Ge7SSe6 (C2/m)

The starting structure is that of GeSe (Fm-3m), with 1/7 of the Se replaced by S in one ordered arrangement.

Structure relaxed by PBEsol in the program VASP. Relaxed separately: the machine-learned potential PET-OMat-S and r2SCAN (VASP).

Computing times, on virtual CPUs of a shared Intel Xeon server
Method | k-points | One run
PBEsol (VASP) | 8×8×4 | 5.3 min on 8 CPUs
r2SCAN (VASP) | 8×8×4 | 4.6 min on 16 CPUs
TM (VASP) | 8×8×4 | 6.6 min on 12 CPUs
PET-OMat-S | n/a | under 1 s on 1 CPU
One run is the wall time to compute the 14-atom cell from scratch, at fixed geometry with those k-points, plus any analysis of its bands, orbitals and charges, which differs between methods.

A machine-learned potential finds that this structure, once disturbed, distorts and gains at least 26 meV per atom. The formation energy's elemental references include the S8 molecule.

Monoclinic, C2/m (No. 12), with a = 17.049 Å, b = 3.912 Å, c = 9.579 Å, β = 112.0°
S 2b (0, 1/2, 0)
Ge 4i (0.3599, 0, 0.069), 4i (0.0689, 0, 0.206), 4i (0.2143, 0, 0.642), 2d (0, 1/2, 1/2)
Se 4i (0.0709, 0, 0.715), 4i (0.3584, 0, 0.577), 4i (0.2159, 0, 0.143)

Formation energy (eV/atom): PBEsol gives −0.240, PET-OMat-S gives −0.201, r2SCAN gives −0.137
Volume per atom (Å³): PBEsol gives 21.15, PET-OMat-S gives 22.39, r2SCAN gives 21.78

It has no band gap in PBEsol.

At 0 K, PET-OMat-S finds it unstable, with imaginary vibration at the zone centre (down to 111i cm⁻¹).